Relaxed structures: Pt3SeS5

The amount of Fe in Pt3SeS5 was varied, by putting it in place of one Pt atom (site 2 of 3) in cells of 36 and 18 atoms. In each cell the atoms and the lattice relaxed.

Pt3SeS5 (P3m1), relaxed in r2SCAN+rVV10 (VASP):
{"group": "P3m1", "cell": {"a": 3.582, "c": 15.483}, "sites": [["Pt", "1b", "1/3", "2/3", 0.3411], ["Pt", "1b", "1/3", "2/3", 0.6658], ["Pt", "1b", "1/3", "2/3", 0.9902], ["S", "1a", 0, 0, 0.4192], ["S", "1a", 0, 0, 0.744], ["S", "1c", "2/3", "1/3", 0.2627], ["S", "1c", "2/3", "1/3", 0.5876], ["S", "1c", "2/3", "1/3", 0.9109], ["Se", "1a", 0, 0, 0.0785]]}

Fe substituting for Pt (site 2 of 3) in Pt3SeS5 (P3m1), 8.33% Fe, spin-polarized, relaxed in rev-vdW-DF2 (VASP):
{"group": "P3m1", "cell": {"a": 7.198, "c": 14.603}, "sites": [["Fe", "1a", 0, 0, 0.6658], ["Pt", "1a", 0, 0, 0.3429], ["Pt", "1a", 0, 0, 0.988], ["Pt", "3d", 0, 0.5, 0.6658], ["Pt", "3d", 0.0003, 0.5001, 0.3429], ["Pt", "3d", 0.5001, 0.0003, 0.9879], ["S", "1b", "1/3", "2/3", 0.4266], ["S", "1b", "1/3", "2/3", 0.7473], ["S", "1c", "2/3", "1/3", 0.2596], ["S", "1c", "2/3", "1/3", 0.5843], ["S", "1c", "2/3", "1/3", 0.9033], ["S", "3d", 0.1594, 0.3189, 0.5859], ["S", "3d", 0.1665, 0.3331, 0.9038], ["S", "3d", 0.1667, 0.3333, 0.2596], ["S", "3d", 0.3188, 0.1594, 0.7456], ["S", "3d", 0.3332, 0.1666, 0.4261], ["Se", "1b", "1/3", "2/3", 0.0823], ["Se", "3d", 0.3335, 0.1667, 0.0824]]}

Fe substituting for Pt (site 2 of 3) in Pt3SeS5 (P3m1), 16.7% Fe, spin-polarized, relaxed in rev-vdW-DF2 (VASP):
18
Lattice="1.7891 -3.0988 0 -3.5782 0 0 0 0 -29.6593" pbc="T T T"
Pt -1.789 -1.033 -29.582
S 0 -2.066 -28.34
S 0 0 -25.946
Pt -1.789 -1.033 -24.72
S 0 -2.066 -23.495
S 0 0 -21.059
Pt -1.789 -1.033 -19.833
S 0 -2.066 -18.603
Se 0 0 -15.94
Pt -1.789 -1.033 -14.549
S 0 -2.066 -13.302
S 0 0 -10.938
Fe -1.789 -1.033 -9.854
S 0 -2.066 -8.772
S 0 0 -6.402
Pt -1.789 -1.033 -5.169
S 0 -2.066 -3.945
Se 0 0 -1.314
